Relaxed structures: Ga4AsSb3

In Ga4AsSb3, every Ga atom was replaced by Al or In. Each began in the structure of Ga4AsSb3, and the atoms and the lattice relaxed within its symmetry.

Ga4AsSb3 (Pmm2), relaxed in r2SCAN (our DFT code):
{"group": "Pmm2", "cell": {"a": 4.261, "b": 8.524, "c": 5.996}, "sites": [["As", "1c", 0.5, 0, 0.2506], ["Ga", "1a", 0, 0, 0.0244], ["Ga", "1b", 0, 0.5, 0.9918], ["Ga", "2h", 0.5, 0.2364, 0.4914], ["Sb", "1d", 0.5, 0.5, 0.25], ["Sb", "2g", 0, 0.2426, 0.7502]]}

Ga4AsSb3 (Pmm2), relaxed in PBEsol (our DFT code):
{"group": "Pmm2", "cell": {"a": 4.247, "b": 8.511, "c": 5.979}, "sites": [["As", "1c", 0.5, 0, 0.2504], ["Ga", "1a", 0, 0, 0.025], ["Ga", "1b", 0, 0.5, 0.9912], ["Ga", "2h", 0.5, 0.2364, 0.4908], ["Sb", "1d", 0.5, 0.5, 0.2507], ["Sb", "2g", 0, 0.2424, 0.7505]]}

Ga4AsSb3 (Pmm2), relaxed in rMS-RPBEl (VASP):
{"group": "Pmm2", "cell": {"a": 4.287, "b": 8.588, "c": 6.072}, "sites": [["As", "1c", 0.5, 0, 0.2511], ["Ga", "1a", 0, 0, 0.0232], ["Ga", "1b", 0, 0.5, 0.9924], ["Ga", "2h", 0.5, 0.2376, 0.4912], ["Sb", "1d", 0.5, 0.5, 0.2501], ["Sb", "2g", 0, 0.2431, 0.7504]]}

Al4AsSb3 (Pmm2), relaxed in rMS-RPBEl (VASP):
{"group": "Pmm2", "cell": {"a": 4.316, "b": 8.64, "c": 6.089}, "sites": [["Al", "1a", 0, 0, 0.0263], ["Al", "1b", 0, 0.5, 0.9915], ["Al", "2h", 0.5, 0.2353, 0.4904], ["As", "1c", 0.5, 0, 0.2496], ["Sb", "1d", 0.5, 0.5, 0.2512], ["Sb", "2g", 0, 0.2416, 0.7503]]}

In4AsSb3 (Pmm2), relaxed in rMS-RPBEl (VASP):
{"group": "Pmm2", "cell": {"a": 4.594, "b": 9.217, "c": 6.453}, "sites": [["As", "1c", 0.5, 0, 0.2519], ["In", "1a", 0, 0, 0.0255], ["In", "1b", 0, 0.5, 0.9894], ["In", "2h", 0.5, 0.2388, 0.4911], ["Sb", "1d", 0.5, 0.5, 0.2494], ["Sb", "2g", 0, 0.2423, 0.7508]]}

Al4AsSb3 (Pmm2), held on the lattice of Ga4AsSb3, relaxed in r2SCAN (our DFT code):
{"group": "Pmm2", "cell": {"a": 4.261, "b": 8.524, "c": 5.996}, "sites": [["Al", "1a", 0, 0, 0.0268], ["Al", "1b", 0, 0.5, 0.9915], ["Al", "2h", 0.5, 0.2352, 0.4903], ["As", "1c", 0.5, 0, 0.249], ["Sb", "1d", 0.5, 0.5, 0.2515], ["Sb", "2g", 0, 0.2415, 0.7503]]}

Al4AsSb3 (Pmm2), held on the lattice of Ga4AsSb3, relaxed in PBEsol (our DFT code):
{"group": "Pmm2", "cell": {"a": 4.247, "b": 8.511, "c": 5.979}, "sites": [["Al", "1a", 0, 0, 0.0269], ["Al", "1b", 0, 0.5, 0.9913], ["Al", "2h", 0.5, 0.2353, 0.4902], ["As", "1c", 0.5, 0, 0.2487], ["Sb", "1d", 0.5, 0.5, 0.252], ["Sb", "2g", 0, 0.2414, 0.7504]]}

Al4AsSb3 (Pmm2), held on the lattice of Ga4AsSb3, relaxed in rMS-RPBEl (VASP):
{"group": "Pmm2", "cell": {"a": 4.287, "b": 8.59, "c": 6.071}, "sites": [["Al", "1a", 0, 0, 0.0266], ["Al", "1b", 0, 0.5, 0.9913], ["Al", "2h", 0.5, 0.2353, 0.4903], ["As", "1c", 0.5, 0, 0.2494], ["Sb", "1d", 0.5, 0.5, 0.2514], ["Sb", "2g", 0, 0.2415, 0.7504]]}
